Orthorhombic Ca2RuNi2 from first principles

This crystal was derived from Ca2RhNi2 (Immm) by replacing Rh by Ru.

How was it computed?
The geometry is from r2SCAN (our DFT code, 500 eV cutoff) under symmetry constraints. Values from PBEsol (our DFT code) follow a separate relaxation.

Computing times, on virtual CPUs of a shared AMD EPYC server
Method | k-points | One run
r2SCAN (our DFT code) | 12×12×12 | 1.8 min on 1 CPU
PBEsol (our DFT code) | 12×12×12 | 76 s on 1 CPU
r2SCAN+rVV10 (our DFT code) | 12×12×12 | 56 s on 1 CPU
TM (VASP) | 12×12×12 | not given
HSE06 (our DFT code) | 10×10×10 | 48 s on 12 CPUs
One run is the wall time to compute the 5-atom cell from scratch, at fixed geometry with those k-points, plus any analysis of its bands, orbitals and charges, which differs between methods.

The properties listed below are for a state with no moment on Ni. The plasma energy is the unscreened one, from the bands' slopes on the Fermi surface, which was sampled on a fine grid of its own, and not on the k-mesh. It is not the plasmon's energy, which is shifted by transitions between bands. Among metals that have been measured, Drude fits to optical data mostly come within 10% of such values for simple and noble metals. They are up to about 40% lower for transition metals and their compounds, and lower still for strongly correlated ones. The mean over directions is a root mean square. The resistivity is only the part that phonons cause in a perfect, ordered crystal, by the Boltzmann equation with harmonic phonons and no thermal expansion. In tests, half of 74 compounds measured 1.1 to 2 times r2SCAN's value, or 1.2 to 2.1 times PBEsol's, in part from their defects. A quarter measured more, carbides often several times as much, and a few about a third less than was computed. The mean over directions is the inverse of the mean conductivity, and is near a polycrystal's value.

Where are the atoms?
data_Ca2RuNi2
_symmetry_space_group_name_H-M 'Immm'
_symmetry_Int_Tables_number 71
_cell_length_a 4.199
_cell_length_b 4.901
_cell_length_c 9.005
_cell_angle_alpha 90
_cell_angle_beta 90
_cell_angle_gamma 90
loop_
_atom_site_label
_atom_site_fract_x
_atom_site_fract_y
_atom_site_fract_z
Ca1 0 0 0.3039
Ni1 0 0.2452 0
Ru1 0.5 0 0

What does the calculation predict?
Formation energy (eV/atom): r2SCAN gives −0.024, PBEsol gives −0.016
Volume per atom (Å³): r2SCAN gives 18.53, PBEsol gives 18.07
Resistivity from phonons at 300 K (mean over directions), in μΩ cm: r2SCAN gives 20.8, PBEsol gives 21.4
Drude plasma energy (mean over directions), in eV: r2SCAN gives 3.47, PBEsol gives 3.40

It has no band gap in r2SCAN, and the states at the Fermi level are mainly Ni d and Ru d. It has none in HSE06 either.

What is known of its stability?
At 0 K, r2SCAN finds no imaginary vibration in a supercell of 320 atoms.